Computed properties of TlInTe5 (I-4)

TlInTe5 was built from Ga2Te5 (I4/m) by replacing 50% of the Ga by In in an ordered pattern, then replacing Ga by Tl.

Structure relaxed by PBEsol in the program GPAW. Also run on that structure: the hybrid PBE0@PBE (GPAW) and SCAN (VASP). Relaxed separately: the machine-learned potential MACE-MPA-0.

Computing times, on virtual CPUs of a shared server
Method | k-points | One run
PBEsol (GPAW) | 5×5×5 | 2.5 min on 2 CPUs
SCAN (VASP) | 5×5×5 | not given
PBE0@PBE (GPAW) | 3×3×3 | 82 s on 2 CPUs
MACE-MPA-0 | n/a | under 1 s on 1 CPU
One run is the wall time to compute the 7-atom cell from scratch, at fixed geometry with those k-points, plus any analysis of its bands, orbitals and charges, which differs between methods.

The PBE0@PBE k-mesh misses a band edge, which was reached by a step of 0.63 eV along the PBEsol bands. Spin-orbit coupling is left out of the properties listed below, though the crystal holds Te and Tl. In PBEsol, the conduction edge lies off the points of symmetry and was only roughly located, which at times puts the electron mass 10% or more off. In PBEsol, the valence edge lies off the points of symmetry and was only roughly located, which at times puts the hole mass 10% or more off.

The crystal is tetragonal (I-4). Its primitive cell in POSCAR format:
TlInTe5
1.0
-3.9808 3.9808 3.665
3.9808 -3.9808 3.665
3.9808 3.9808 -3.665
In Tl Te
1 1 5
Direct
0.25 0.75 0.5
0.75 0.25 0.5
0.6766 0.1991 0.8887
0.3104 0.788 0.1113
0.8009 0.6896 0.4775
0.212 0.3234 0.5225
0 0 0

Tl has 4 Te at 2.89 Å; In has 4 Te at 2.83 Å.

Property | Method and value
Band gap (eV) | PBEsol gives 0.30, PBE0@PBE gives 1.38, SCAN gives 0.40
Formation energy (eV/atom) | PBEsol gives −0.108, MACE-MPA-0 gives −0.154
Volume per atom (Å³) | PBEsol gives 33.19, MACE-MPA-0 gives 36.09
Bulk modulus (GPa) | MACE-MPA-0 gives 14
Harmonic-mean electron mass (m_e) | PBEsol gives 0.283
Harmonic-mean hole mass (m_e) | PBEsol gives 0.21

In PBEsol the gap is indirect; the valence edge is mainly Te p; the conduction edge is mainly Te p and Tl s.

At 0 K, MACE-MPA-0 finds no imaginary vibration in a supercell of 56 atoms.